Relaxed structures: Co3Ni3Cd2N2

The amount of O in Co3Ni3Cd2N2 was varied, by putting it in place of one N atom (next to 4 Co and 2 Ni) in cells of 40 and 20 atoms. In each cell the atoms and the lattice relaxed.

O substituting for N (next to 4 Co and 2 Ni) in Co3Ni3Cd2N2 (Pmmm), 12.5% O, spin-polarized, relaxed in PBEsol:
{"group": "Fmmm", "cell": {"a": 7.595, "b": 14.944, "c": 15.428}, "sites": [["Cd", "32p", 0.2499, 0.125, 0.375], ["Co", "8e", 0.25, 0.25, 0], ["Co", "8g", 0.2433, 0, 0], ["Co", "8h", 0, 0.1255, 0], ["Co", "8h", 0, 0.1277, 0.5], ["Co", "16m", 0, 0.1253, 0.2497], ["N", "4a", 0, 0, 0], ["N", "8c", 0, 0.25, 0.25], ["N", "8h", 0, 0.2498, 0.5], ["N", "8i", 0, 0, 0.2501], ["Ni", "8d", 0.25, 0, 0.25], ["Ni", "8f", 0.25, 0.25, 0.25], ["Ni", "8i", 0, 0, 0.1252], ["Ni", "8i", 0, 0, 0.3715], ["Ni", "16m", 0, 0.2498, 0.1251], ["O", "4b", 0, 0, 0.5]]}

O substituting for N (next to 4 Co and 2 Ni) in Co3Ni3Cd2N2 (Pmmm), 25% O, spin-polarized, relaxed in PBEsol:
{"group": "Fmmm", "cell": {"a": 7.485, "b": 7.614, "c": 15.449}, "sites": [["Cd", "16j", 0.25, 0.25, 0.1252], ["Co", "8d", 0.25, 0, 0.25], ["Co", "8g", 0.2458, 0, 0], ["Co", "8h", 0, 0.2444, 0], ["N", "4a", 0, 0, 0], ["N", "8i", 0, 0, 0.2502], ["Ni", "8c", 0, 0.25, 0.25], ["Ni", "8i", 0, 0, 0.1256], ["Ni", "8i", 0, 0, 0.3715], ["O", "4b", 0, 0, 0.5]]}
